Relaxed structures: YSc2InN4

In YSc2InN4, every In atom was replaced by Al or Ga. Each began in the structure of YSc2InN4, and the atoms and the lattice relaxed within its symmetry.

YSc2AlN4 (Cm), relaxed in PBEsol (VASP):
{"group": "Cm", "cell": {"a": 20.686, "b": 3.173, "c": 5.526, "beta": 95.3}, "sites": [["Al", "2a", 0.0038, 0, 0.9911], ["Al", "2a", 0.5, 0, 0.5086], ["N", "2a", 0.0554, 0.5, 0.1758], ["N", "2a", 0.0574, 0, 0.6897], ["N", "2a", 0.1796, 0.5, 0.5484], ["N", "2a", 0.1831, 0, 0.0702], ["N", "2a", 0.3147, 0, 0.4386], ["N", "2a", 0.3152, 0.5, 0.9388], ["N", "2a", 0.4466, 0, 0.8049], ["N", "2a", 0.4489, 0.5, 0.336], ["Sc", "2a", 0.1177, 0, 0.3692], ["Sc", "2a", 0.1189, 0.5, 0.8727], ["Sc", "2a", 0.2478, 0.5, 0.2498], ["Sc", "2a", 0.3797, 0.5, 0.6276], ["Y", "2a", 0.2477, 0, 0.7479], ["Y", "2a", 0.3835, 0, 0.1308]]}

YSc2GaN4 (Cm), held on the lattice of YSc2InN4, relaxed in PBEsol (VASP):
{"group": "Cm", "cell": {"a": 21.216, "b": 3.283, "c": 5.691, "beta": 95.14}, "sites": [["Ga", "2a", 0.0053, 0, 0.9849], ["Ga", "2a", 0.497, 0, 0.5081], ["N", "2a", 0.0588, 0.5, 0.1737], ["N", "2a", 0.0614, 0, 0.6918], ["N", "2a", 0.181, 0.5, 0.5482], ["N", "2a", 0.1845, 0, 0.0723], ["N", "2a", 0.3146, 0, 0.4408], ["N", "2a", 0.3154, 0.5, 0.937], ["N", "2a", 0.4446, 0, 0.8042], ["N", "2a", 0.4452, 0.5, 0.3402], ["Sc", "2a", 0.1186, 0, 0.3699], ["Sc", "2a", 0.1193, 0.5, 0.8715], ["Sc", "2a", 0.2466, 0.5, 0.251], ["Sc", "2a", 0.377, 0.5, 0.6269], ["Y", "2a", 0.2479, 0, 0.7494], ["Y", "2a", 0.383, 0, 0.1301]]}
